Relaxed structures: Hf3TiN4

In Hf3TiN4, every Ti atom was replaced by Nb or Mo. Each began in the structure of Hf3TiN4, and the atoms and the lattice relaxed within its symmetry.

Hf3TiN4 (I4/mmm), relaxed in r2SCAN:
{"group": "I4/mmm", "cell": {"a": 4.471, "c": 8.928}, "sites": [["Hf", "2a", 0, 0, 0], ["Hf", "4d", 0, 0.5, 0.25], ["N", "4c", 0, 0.5, 0], ["N", "4e", 0, 0, 0.2505], ["Ti", "2b", 0, 0, 0.5]]}

Hf3TiN4 (I4/mmm), relaxed in PBEsol:
{"group": "I4/mmm", "cell": {"a": 4.446, "c": 8.873}, "sites": [["Hf", "2a", 0, 0, 0], ["Hf", "4d", 0, 0.5, 0.25], ["N", "4c", 0, 0.5, 0], ["N", "4e", 0, 0, 0.2518], ["Ti", "2b", 0, 0, 0.5]]}

Hf3TiN4 (I4/mmm), relaxed in HSE06:
{"group": "I4/mmm", "cell": {"a": 4.464, "c": 8.905}, "sites": [["Hf", "2a", 0, 0, 0], ["Hf", "4d", 0, 0.5, 0.25], ["N", "4c", 0, 0.5, 0], ["N", "4e", 0, 0, 0.2501], ["Ti", "2b", 0, 0, 0.5]]}

Hf3TiN4 (I4/mmm), relaxed in HSE12s:
{"group": "I4/mmm", "cell": {"a": 4.457, "c": 8.889}, "sites": [["Hf", "2a", 0, 0, 0], ["Hf", "4d", 0, 0.5, 0.25], ["N", "4c", 0, 0.5, 0], ["N", "4e", 0, 0, 0.2505], ["Ti", "2b", 0, 0, 0.5]]}

Hf3NbN4 (I4/mmm), relaxed in PBEsol:
{"group": "I4/mmm", "cell": {"a": 4.473, "c": 8.945}, "sites": [["Hf", "2a", 0, 0, 0], ["Hf", "4d", 0, 0.5, 0.25], ["N", "4c", 0, 0.5, 0], ["N", "4e", 0, 0, 0.2472], ["Nb", "2b", 0, 0, 0.5]]}

Hf3NbN4 (I4/mmm), relaxed in HSE06:
{"group": "I4/mmm", "cell": {"a": 4.488, "c": 8.987}, "sites": [["Hf", "2a", 0, 0, 0], ["Hf", "4d", 0, 0.5, 0.25], ["N", "4c", 0, 0.5, 0], ["N", "4e", 0, 0, 0.2452], ["Nb", "2b", 0, 0, 0.5]]}

Hf3NbN4 (I4/mmm), relaxed in HSE12s:
{"group": "I4/mmm", "cell": {"a": 4.481, "c": 8.972}, "sites": [["Hf", "2a", 0, 0, 0], ["Hf", "4d", 0, 0.5, 0.25], ["N", "4c", 0, 0.5, 0], ["N", "4e", 0, 0, 0.2452], ["Nb", "2b", 0, 0, 0.5]]}

Hf3MoN4 (I4/mmm), unstable to distortion according to a learned potential, relaxed in PBEsol:
{"group": "I4/mmm", "cell": {"a": 4.466, "c": 8.861}, "sites": [["Hf", "2a", 0, 0, 0], ["Hf", "4d", 0, 0.5, 0.25], ["Mo", "2b", 0, 0, 0.5], ["N", "4c", 0, 0.5, 0], ["N", "4e", 0, 0, 0.2469]]}

Hf3MoN4 (I4/mmm), unstable to distortion according to a learned potential, relaxed in HSE06:
{"group": "I4/mmm", "cell": {"a": 4.496, "c": 8.878}, "sites": [["Hf", "2a", 0, 0, 0], ["Hf", "4d", 0, 0.5, 0.25], ["Mo", "2b", 0, 0, 0.5], ["N", "4c", 0, 0.5, 0], ["N", "4e", 0, 0, 0.2421]]}

Hf3MoN4 (I4/mmm), unstable to distortion according to a learned potential, relaxed in HSE12s:
{"group": "I4/mmm", "cell": {"a": 4.489, "c": 8.864}, "sites": [["Hf", "2a", 0, 0, 0], ["Hf", "4d", 0, 0.5, 0.25], ["Mo", "2b", 0, 0, 0.5], ["N", "4c", 0, 0.5, 0], ["N", "4e", 0, 0, 0.2417]]}
